Relaxed structures: Ta2NbN3

In Ta2NbN3 at 4 GPa, every N atom was replaced by C or P. Each began in the structure of Ta2NbN3, and the atoms and the lattice relaxed at 4 GPa within its symmetry.

Ta2NbC3 (P-62m), at 4 GPa, relaxed in PBEsol (VASP):
{"group": "P-62m", "cell": {"a": 5.22, "c": 2.987}, "sites": [["C", "3f", 0, 0.4094, 0], ["Nb", "1a", 0, 0, 0], ["Ta", "2d", "1/3", "2/3", 0.5]]}

Ta2NbP3 (P-62m), at 4 GPa, relaxed in PBEsol (VASP):
{"group": "P-62m", "cell": {"a": 6.087, "c": 3.205}, "sites": [["Nb", "1a", 0, 0, 0], ["P", "3f", 0, 0.3883, 0], ["Ta", "2d", "1/3", "2/3", 0.5]]}
